Relaxed structures: Pd7Cu3

One point defect at a time was put into Pd7Cu3: Cu vacancy (next to 2 Cu and 10 Pd); Pd vacancy (site 2 of 4). The perfect cell has 30 atoms. Its lattice was held, and the atoms relaxed.

A neutral Cu vacancy (next to 2 Cu and 10 Pd) in Pd7Cu3 (C2/m), 30-atom cell, relaxed in r2SCAN:
29
Lattice="1.1383 -3.8148 -5.2744 -6.9351 1.9074 -0.045 1.1383 7.6297 -5.2744" pbc="T T T"
Pd -4.641 5.725 -10.578
Pd -3.64 3.824 -8.971
Pd -0.979 3.842 -8.527
Cu -5.225 1.899 -7.948
Cu -5.227 5.736 -7.95
Pd -2.562 1.909 -7.37
Pd -2.565 5.728 -7.377
Pd 0.117 1.926 -6.895
Pd 0.122 5.726 -6.898
Pd -4.116 -0.027 -6.303
Pd -4.136 3.818 -6.322
Pd -4.119 7.651 -6.304
Cu -1.51 0.009 -5.842
Cu -1.521 3.822 -5.83
Cu -1.505 7.613 -5.842
Pd 1.134 -0.01 -5.284
Pd -5.791 5.73 -5.308
Cu -3.138 1.9 -4.766
Cu -3.132 5.731 -4.77
Pd -0.551 -1.911 -4.282
Pd -0.525 1.9 -4.268
Pd -0.524 5.733 -4.262
Pd -4.792 0.007 -3.693
Pd -4.779 3.801 -3.694
Pd -2.122 -0.025 -3.262
Pd -2.097 3.812 -3.226
Cu 0.567 -0.006 -2.631
Pd -3.691 1.899 -2.07
Pd -1.023 1.885 -1.619

A neutral Cu vacancy (next to 2 Cu and 10 Pd) in Pd7Cu3 (C2/m), 30-atom cell, relaxed in PBEsol:
29
Lattice="1.1275 -3.788 -5.2375 -6.8804 1.894 -0.047 1.1275 7.576 -5.2375" pbc="T T T"
Pd -4.607 5.684 -10.507
Pd -3.611 3.799 -8.914
Pd -0.974 3.815 -8.463
Cu -5.187 1.887 -7.896
Cu -5.189 5.696 -7.897
Pd -2.546 1.895 -7.325
Pd -2.548 5.688 -7.334
Pd 0.11 1.912 -6.844
Pd 0.115 5.686 -6.847
Pd -4.09 -0.027 -6.265
Pd -4.11 3.792 -6.285
Pd -4.093 7.597 -6.266
Cu -1.503 0.006 -5.799
Cu -1.512 3.796 -5.789
Cu -1.498 7.562 -5.799
Pd -5.747 5.689 -5.274
Pd 1.124 -0.009 -5.247
Cu -3.114 1.887 -4.735
Cu -3.108 5.69 -4.739
Pd -0.544 -1.898 -4.248
Pd -0.517 1.887 -4.234
Pd -0.516 5.694 -4.229
Pd -4.751 0.005 -3.673
Pd -4.74 3.774 -3.673
Pd -2.105 -0.025 -3.235
Pd -2.081 3.785 -3.198
Cu 0.562 -0.006 -2.613
Pd -3.663 1.885 -2.062
Pd -1.016 1.872 -1.606

A neutral Pd vacancy (site 2 of 4) in Pd7Cu3 (C2/m), 30-atom cell, relaxed in r2SCAN:
29
Lattice="1.1383 -3.8148 -5.2744 -6.9351 1.9074 -0.045 1.1383 7.6297 -5.2744" pbc="T T T"
Pd -3.612 3.882 -8.966
Pd -0.999 3.856 -8.471
Cu -5.219 1.934 -7.945
Cu 1.691 3.825 -7.911
Pd -2.573 1.935 -7.355
Pd 0.119 1.929 -6.872
Pd 0.05 5.718 -6.883
Pd -4.1 7.541 -6.358
Pd -4.136 -0.012 -6.343
Pd -4.09 3.923 -6.35
Cu -1.526 -0.013 -5.822
Cu -1.538 3.844 -5.82
Cu -1.545 7.612 -5.828
Pd -5.771 1.906 -5.325
Pd 1.119 3.842 -5.251
Pd -5.786 9.511 -5.347
Cu -3.119 -1.93 -4.801
Cu -3.139 1.911 -4.774
Cu -3.12 5.743 -4.762
Pd -0.506 -1.919 -4.254
Pd -0.53 1.89 -4.253
Pd -0.534 5.75 -4.25
Pd -4.739 -0.086 -3.699
Pd -4.768 3.829 -3.718
Pd -2.123 -0.052 -3.209
Pd -2.097 3.825 -3.216
Cu -6.355 1.871 -2.693
Pd -3.707 1.877 -2.121
Pd -1.031 1.89 -1.617

A neutral Pd vacancy (site 2 of 4) in Pd7Cu3 (C2/m), 30-atom cell, relaxed in PBEsol:
29
Lattice="1.1275 -3.788 -5.2375 -6.8804 1.894 -0.047 1.1275 7.576 -5.2375" pbc="T T T"
Pd -3.584 3.849 -8.909
Pd -0.992 3.829 -8.409
Cu -5.182 1.919 -7.892
Cu 1.68 3.797 -7.855
Pd -2.555 1.92 -7.312
Pd 0.111 1.916 -6.821
Pd 0.05 5.677 -6.833
Pd -4.111 -0.012 -6.304
Pd -4.069 3.888 -6.312
Pd -4.078 7.495 -6.32
Cu -1.517 -0.012 -5.781
Cu -1.529 3.819 -5.78
Cu -1.535 7.556 -5.789
Pd -5.728 1.893 -5.29
Pd -5.742 9.446 -5.309
Pd 1.11 3.814 -5.214
Cu -3.097 -1.915 -4.767
Cu -3.114 1.897 -4.743
Cu -3.097 5.701 -4.736
Pd -0.5 -1.906 -4.221
Pd -0.522 1.877 -4.218
Pd -0.525 5.71 -4.216
Pd -4.702 -0.079 -3.679
Pd -4.729 3.801 -3.696
Pd -2.107 -0.051 -3.182
Pd -2.08 3.799 -3.19
Cu -6.307 1.86 -2.675
Pd -3.677 1.866 -2.112
Pd -1.026 1.878 -1.603
